Relaxed structures: CuGaO2

In CuGaO2, one Cu atom in 8 was replaced by Co, Zn or Cd. All runs used one cell of 32 atoms, in which the atoms and the lattice relaxed.

CuGaO2 (Pna21), relaxed in GAM (VASP):
{"group": "Pna2_1", "cell": {"a": 5.643, "b": 6.781, "c": 5.432}, "sites": [["Cu", "4a", 0.0373, 0.1251, 0.0181], ["Ga", "4a", 0.0752, 0.6243, 0.996], ["O", "4a", 0.0529, 0.6003, 0.649], ["O", "4a", 0.1032, 0.1512, 0.5905]]}

CuGaO2 (Pna21), relaxed in r2SCAN+D3(BJ) (our DFT code):
{"group": "Pna2_1", "cell": {"a": 5.301, "b": 6.464, "c": 5.412}, "sites": [["Cu", "4a", 0.0496, 0.8304, 0.5373], ["Ga", "4a", 0.0853, 0.3789, 0.4861], ["O", "4a", 0.0567, 0.3982, 0.8244], ["O", "4a", 0.0774, 0.8667, 0.8986]]}

Zn substituting for Cu in CuGaO2 (Pna21), 1 in 8, relaxed in r2SCAN (our DFT code):
32
Lattice="-5.4139 -0.0041 -5.4003 5.3702 0.0158 -5.3564 5.3802 -6.5119 0.0288" pbc="T T T"
O 2.182 -2.313 -10.211
Cu 2.311 -2.24 -8.17
Cu -0.394 -1.014 -8.169
Ga 2.18 -5.71 -8.006
Ga 4.883 -4.037 -8.013
O 5.796 -5.61 -7.561
O 3.096 -4.158 -7.524
O 5.689 -2.597 -7.155
O -2.407 -0.643 -7.195
O 3.013 -0.614 -7.181
O 0.291 -2.583 -7.136
Cu 5.685 -5.475 -5.539
Cu 3.356 -4.17 -5.513
Cu 8.15 -4.228 -5.478
Ga -2.253 -0.794 -5.363
Zn 0.407 -5.656 -5.326
Ga 5.815 -2.456 -5.31
Ga 0.429 -2.444 -5.3
Ga 3.079 -0.8 -5.336
O 4.901 -0.849 -4.857
O 2.226 -2.376 -4.846
O -0.486 -0.88 -4.823
O 2.258 -5.844 -4.538
O -0.29 -3.989 -4.529
O 7.69 -5.861 -4.446
O 5.068 -3.895 -4.391
Cu 2.363 -2.231 -2.828
Cu -0.405 -1.079 -2.841
Ga 2.224 -5.709 -2.653
Ga 4.917 -4.031 -2.55
O 3.122 -4.163 -2.131
O 5.857 -5.537 -1.926

Zn substituting for Cu in CuGaO2 (Pna21), 1 in 8, relaxed in PBEsol (our DFT code):
32
Lattice="-5.3977 -0.0032 -5.4138 5.3555 0.0167 -5.3712 5.3646 -6.4498 0.0294" pbc="T T T"
O 2.189 -2.327 -10.219
Cu 2.301 -2.161 -8.232
Cu -0.381 -1.05 -8.231
Ga 2.167 -5.663 -8.013
Ga 4.852 -3.988 -8.024
O 5.758 -5.585 -7.579
O 3.058 -4.087 -7.522
O -2.371 -0.652 -7.202
O 3.034 -0.628 -7.195
O 0.316 -2.539 -7.14
Cu 5.68 -5.404 -5.596
Cu 8.118 -4.237 -5.551
Cu 3.372 -4.125 -5.548
Ga -2.25 -0.783 -5.357
Zn 0.404 -5.596 -5.337
Ga 5.799 -2.462 -5.324
Ga 0.421 -2.414 -5.29
Ga 3.068 -0.791 -5.338
O 2.23 -2.388 -4.843
O -0.472 -0.824 -4.818
O 4.894 -0.844 -4.843
O 2.252 -5.75 -4.551
O 7.649 -5.783 -4.451
O -0.334 -3.956 -4.538
O 5.037 -3.902 -4.398
Cu 2.358 -2.157 -2.869
Cu -0.359 -1.072 -2.866
Ga 2.212 -5.663 -2.652
Ga 4.898 -3.982 -2.543
O 3.09 -4.086 -2.132
O 5.817 -5.514 -1.92
O 0.351 -2.567 -1.813

Zn substituting for Cu in CuGaO2 (Pna21), 1 in 8, relaxed in GAM (VASP):
32
Lattice="-5.6546 0.0102 -5.4531 5.6343 -0.0062 -5.4343 5.6544 -6.7942 0.0114" pbc="T T T"
O 2.218 -2.371 -10.36
Ga 5.22 -4.249 -8.152
Cu 2.515 -2.525 -8.161
Ga 2.382 -5.942 -8.14
Cu -0.333 -0.877 -8.06
O 6.208 -5.788 -7.648
O 3.405 -4.414 -7.642
O 0.308 -2.697 -7.306
O 5.957 -2.734 -7.306
O -2.529 -0.675 -7.339
O 3.115 -0.651 -7.312
Cu 3.348 -4.236 -5.493
Ga -2.398 -0.858 -5.468
Zn 0.471 -5.92 -5.424
Cu 5.953 -5.885 -5.442
Cu 8.622 -4.271 -5.432
Ga 0.453 -2.552 -5.43
Ga 6.055 -2.527 -5.425
Ga 3.224 -0.82 -5.425
O 5.101 -0.898 -4.989
O 2.263 -2.366 -4.908
O -0.595 -1.032 -4.908
O 2.385 -6.143 -4.641
O 8.124 -6.104 -4.568
O -0.207 -4.163 -4.627
O 5.325 -4.042 -4.55
Cu -0.576 -1.067 -2.809
Ga 2.392 -5.936 -2.72
Ga 5.221 -4.232 -2.667
Cu 2.497 -2.532 -2.733
O 3.401 -4.427 -2.192
O 6.258 -5.717 -2.017

Zn substituting for Cu in CuGaO2 (Pna21), 1 in 8, relaxed in r2SCAN+D3(BJ) (our DFT code):
32
Lattice="-5.3749 -0.0079 -5.3872 5.3358 0.0233 -5.3478 5.3366 -6.4733 0.0289" pbc="T T T"
O 2.187 -2.295 -10.194
Cu 2.25 -2.213 -8.163
Cu -0.376 -1.013 -8.156
Ga 2.159 -5.683 -7.991
Ga 4.834 -4.001 -7.995
O 5.743 -5.576 -7.552
O 3.052 -4.122 -7.509
O -2.371 -0.642 -7.183
O 3.003 -0.611 -7.168
O 0.295 -2.573 -7.113
O 5.658 -2.572 -7.149
Cu 5.657 -5.446 -5.536
Cu 8.122 -4.199 -5.463
Cu 3.334 -4.148 -5.506
Ga -2.225 -0.783 -5.353
Zn 0.392 -5.625 -5.312
Ga 0.427 -2.432 -5.28
Ga 5.785 -2.445 -5.306
Ga 3.06 -0.798 -5.328
O 2.22 -2.375 -4.833
O -0.466 -0.865 -4.805
O 4.875 -0.843 -4.846
O 2.239 -5.8 -4.531
O -0.316 -3.965 -4.519
O 7.628 -5.824 -4.441
O 5.037 -3.875 -4.382
Cu 2.319 -2.218 -2.816
Cu -0.386 -1.024 -2.816
Ga 2.202 -5.681 -2.649
Ga 4.875 -4.004 -2.547
O 3.087 -4.133 -2.125
O 5.799 -5.518 -1.922

Zn substituting for Cu in CuGaO2 (Pna21), 1 in 8, relaxed in HSE06 (our DFT code):
32
Lattice="-5.4956 0.0042 -5.3323 5.4759 -0.0032 -5.3137 5.4903 -6.602 0.0096" pbc="T T T"
O 2.182 -2.315 -10.115
Ga 2.299 -5.78 -7.955
Ga 5.05 -4.12 -7.967
Cu 2.387 -2.417 -8.012
Cu -0.411 -0.893 -7.972
O 6.004 -5.639 -7.475
O 3.275 -4.274 -7.47
O -2.441 -0.658 -7.16
O 0.318 -2.625 -7.137
O 3.043 -0.638 -7.139
Cu 5.827 -5.695 -5.374
Cu 3.287 -4.153 -5.382
Cu 8.403 -4.18 -5.358
Zn 0.452 -5.756 -5.293
Ga 0.447 -2.485 -5.301
Ga 5.906 -2.465 -5.305
Ga -2.304 -0.831 -5.327
Ga 3.141 -0.815 -5.297
O 2.221 -2.337 -4.794
O -0.541 -0.988 -4.793
O 4.969 -0.88 -4.849
O 2.322 -5.959 -4.53
O 7.877 -5.945 -4.46
O -0.231 -4.049 -4.523
O 5.179 -3.935 -4.44
Ga 2.308 -5.773 -2.652
Cu 2.364 -2.439 -2.692
Cu -0.519 -0.953 -2.735
Ga 5.059 -4.108 -2.601
O 3.285 -4.289 -2.123
O 6.051 -5.58 -1.967
O 0.319 -2.64 -1.832

Cd substituting for Cu in CuGaO2 (Pna21), 1 in 8, relaxed in r2SCAN (our DFT code):
32
Lattice="-5.435 0.078 -5.257 5.5209 -0.1644 -5.342 5.6241 -6.7542 -0.0952" pbc="T T T"
O 2.316 -2.395 -9.993
Ga 2.465 -5.964 -8.086
Ga 5.233 -4.301 -8.004
Cu -0.518 -1.133 -7.941
Cu 2.775 -2.671 -7.772
O 6.162 -5.895 -7.657
O 3.463 -4.52 -7.456
O 0.544 -2.724 -7.176
O 3.103 -0.801 -7.138
O -2.436 -0.658 -7.092
Cu 6.174 -5.731 -5.565
Cd 0.594 -5.758 -5.367
Cu 3.138 -4.059 -5.449
Ga 6.018 -2.676 -5.379
Cu 8.423 -4.274 -5.339
Ga 0.483 -2.477 -5.326
Ga 3.203 -1.005 -5.289
Ga -2.197 -0.775 -5.242
O 5.001 -1.188 -4.816
O -0.401 -0.912 -4.833
O 8.144 -6.194 -4.654
O 2.221 -2.44 -4.663
O 5.209 -4.162 -4.628
O 2.669 -6.024 -4.546
O -0.334 -3.948 -4.524
Ga 5.187 -4.251 -2.781
Cu -0.52 -1.069 -2.767
Ga 2.451 -5.909 -2.693
Cu 2.743 -2.626 -2.405
O 6.121 -5.823 -2.34
O 3.447 -4.447 -2.145
O 0.478 -2.638 -1.887

Cd substituting for Cu in CuGaO2 (Pna21), 1 in 8, relaxed in PBEsol (our DFT code):
32
Lattice="-5.3923 0.0495 -5.3451 5.4261 -0.0608 -5.3778 5.4758 -6.5923 -0.0233" pbc="T T T"
O 2.298 -2.445 -10.143
Cu 2.535 -2.238 -8.164
Ga 5.001 -4.053 -8.07
Cu -0.672 -0.986 -8.082
Ga 2.338 -5.743 -7.976
O 5.878 -5.672 -7.637
O 3.24 -4.177 -7.472
O 0.458 -2.571 -7.286
O 3.096 -0.688 -7.064
O -2.419 -0.611 -7.023
Cu 6.123 -5.643 -5.604
Cu 8.395 -4.383 -5.558
Cu 3.097 -4.353 -5.484
Cd 0.544 -5.655 -5.367
Ga 5.939 -2.618 -5.416
Ga 0.476 -2.441 -5.428
Ga 3.167 -0.942 -5.206
Ga -2.17 -0.817 -5.168
O -0.339 -0.858 -4.855
O 2.231 -2.503 -4.797
O 4.992 -1.099 -4.789
O 5.092 -4.067 -4.629
O -0.415 -3.851 -4.568
O 7.899 -5.985 -4.477
O 2.548 -5.918 -4.349
Ga 5.017 -4.072 -2.771
Cu 2.439 -2.227 -2.81
Cu -0.544 -0.975 -2.825
Ga 2.315 -5.723 -2.475
O 5.902 -5.661 -2.248
O 3.258 -4.129 -2.149
O 0.435 -2.552 -1.895

Cd substituting for Cu in CuGaO2 (Pna21), 1 in 8, relaxed in GAM (VASP):
32
Lattice="-5.6498 0.0118 -5.4572 5.6811 -0.0023 -5.4851 5.6739 -6.8549 -0.0069" pbc="T T T"
O 2.275 -2.37 -10.411
Ga 2.46 -5.994 -8.227
Ga 5.262 -4.239 -8.187
Cu 2.563 -2.542 -8.195
Cu -0.284 -0.874 -8.089
O 6.28 -5.808 -7.776
O 3.449 -4.458 -7.674
O 0.328 -2.737 -7.349
O -2.527 -0.671 -7.348
O 3.165 -0.673 -7.346
Cu 6.055 -5.942 -5.549
Cu 3.26 -4.261 -5.503
Ga 6.108 -2.596 -5.472
Ga 0.434 -2.537 -5.466
Ga -2.369 -0.86 -5.469
Ga 3.231 -0.897 -5.46
Cd 0.42 -5.977 -5.45
Cu 8.713 -4.289 -5.446
O 2.243 -2.413 -4.929
O 5.061 -1.084 -4.938
O -0.557 -0.996 -4.945
O 2.556 -6.184 -4.615
O 8.25 -6.178 -4.648
O 5.368 -4.12 -4.649
O -0.337 -4.041 -4.599
Ga 5.255 -4.258 -2.77
Cu -0.439 -0.982 -2.801
Ga 2.453 -5.991 -2.707
Cu 2.549 -2.564 -2.673
O 6.277 -5.8 -2.258
O 3.45 -4.463 -2.213
O 0.33 -2.73 -1.87

Cd substituting for Cu in CuGaO2 (Pna21), 1 in 8, relaxed in r2SCAN+D3(BJ) (our DFT code):
32
Lattice="-5.3994 0.0745 -5.2147 5.5023 -0.191 -5.3177 5.6108 -6.7423 -0.123" pbc="T T T"
O 2.326 -2.42 -9.895
Ga 2.477 -5.979 -8.055
Ga 5.227 -4.318 -7.975
Cu -0.538 -1.146 -7.878
Cu 2.754 -2.706 -7.744
O 6.146 -5.915 -7.643
O 3.471 -4.546 -7.414
O 0.567 -2.73 -7.154
O 3.099 -0.836 -7.085
O -2.417 -0.682 -7.033
Cu 6.223 -5.737 -5.536
Cu 8.446 -4.23 -5.433
Cu 3.133 -4.045 -5.446
Ga 6.012 -2.694 -5.37
Cd 0.609 -5.746 -5.343
Ga 0.495 -2.478 -5.308
Ga 3.203 -1.026 -5.241
Ga -2.167 -0.781 -5.189
O 5 -1.215 -4.791
O -0.37 -0.913 -4.801
O 8.128 -6.197 -4.658
O 5.195 -4.182 -4.641
O 2.222 -2.46 -4.615
O 2.682 -6.015 -4.54
O -0.336 -3.942 -4.517
Ga 5.18 -4.257 -2.797
Ga 2.448 -5.915 -2.694
Cu -0.553 -1.054 -2.736
O 6.102 -5.83 -2.352
Cu 2.705 -2.653 -2.411
O 3.455 -4.467 -2.139
O 0.492 -2.624 -1.901

Cd substituting for Cu in CuGaO2 (Pna21), 1 in 8, relaxed in HSE06 (our DFT code):
32
Lattice="-5.4994 0.0211 -5.3377 5.5107 -0.0115 -5.3454 5.5242 -6.6869 0.0035" pbc="T T T"
O 2.214 -2.305 -10.133
Ga 2.37 -5.844 -8.028
Ga 5.098 -4.144 -7.976
Cu 2.465 -2.492 -8.015
Cu -0.427 -0.883 -7.95
O 6.079 -5.683 -7.566
O 3.327 -4.347 -7.47
O 0.343 -2.663 -7.179
O 3.076 -0.67 -7.163
O -2.462 -0.642 -7.166
Cu 5.964 -5.771 -5.428
Cu 3.179 -4.165 -5.375
Cu 8.504 -4.184 -5.358
Cd 0.427 -5.816 -5.313
Ga 0.423 -2.468 -5.337
Ga 5.95 -2.545 -5.33
Ga 3.143 -0.882 -5.323
Ga -2.287 -0.822 -5.328
O 2.188 -2.368 -4.791
O 4.926 -1.065 -4.799
O -0.514 -0.947 -4.83
O 2.502 -6.016 -4.479
O 8.002 -6.031 -4.529
O 5.201 -4.027 -4.526
O -0.345 -3.937 -4.49
Ga 5.103 -4.153 -2.687
Cu 2.427 -2.492 -2.66
Cu -0.45 -0.957 -2.737
Ga 2.376 -5.843 -2.617
O 6.08 -5.675 -2.189
O 3.346 -4.344 -2.122
O 0.342 -2.657 -1.826
